Monoclinic Al6Te3Se5 from first principles

This crystal was built from In3Te4 (R-3m) by replacing 62.5% of the Te by Se in an ordered pattern, then replacing In by Al.

r2SCAN+D3(BJ): meta-GGA DFT (VASP), gave the structure
rev-vdW-DF2: plane-wave DFT (Quantum ESPRESSO), relaxed for itself
BEEF-vdW: plane-wave DFT (VASP), relaxed for itself

Computing times, on virtual CPUs of a shared Intel Xeon server
Method | k-points | One run
r2SCAN+D3(BJ) (VASP) | 7×4×2 | not given
r2SCAN+D3(BJ) (GPAW) | 7×4×2 | 2.6 min on 8 CPUs
rev-vdW-DF2 (Quantum ESPRESSO) | 7×4×2 | not given
BEEF-vdW (VASP) | 7×4×2 | not given
One run is the wall time to compute the 14-atom cell from scratch, at fixed geometry with those k-points, plus any analysis of its bands, orbitals and charges, which differs between methods.

An atom moved by 1.0 Å as the cell relaxed, so its bonds may not be those that it was built with. BEEF-vdW is a GGA with nonlocal correlation for dispersion forces, fitted with surface chemistry in mind. The density of states is a broadened average over interpolated bands, and can be 20% or more from the value at the Fermi level itself.

Monoclinic, Pm (No. 6), with a = 6.829 Å, b = 3.875 Å, c = 12.939 Å, β = 92.2°
Al 1a (0.919, 0, 0.9954), 1b (0.394, 1/2, 0.9948), 1b (0.068, 1/2, 0.7357), 1a (0.602, 0, 0.7214), 1b (0.073, 1/2, 0.2868), 1a (0.558, 0, 0.2829)
Se 1a (0.917, 0, 0.6386), 1a (0.240, 0, 0.3626), 1a (0.571, 0, 0.1029), 1b (0.073, 1/2, 0.1047), 1a (0.223, 0, 0.8880)
Te 1b (0.397, 1/2, 0.6265), 1b (0.740, 1/2, 0.3840), 1b (0.726, 1/2, 0.8756)

Property | Method and value
Formation energy (eV/atom) | r2SCAN+D3(BJ) gives −0.660, rev-vdW-DF2 gives −0.601, BEEF-vdW gives −0.549
Volume per atom (Å³) | r2SCAN+D3(BJ) gives 24.44, rev-vdW-DF2 gives 24.85, BEEF-vdW gives 26.16
Density of states within 0.4 eV of E_F (states/eV per atom) | r2SCAN+D3(BJ) gives 0.19, rev-vdW-DF2 gives 0.20, BEEF-vdW gives 0.21

It has no band gap in r2SCAN+D3(BJ).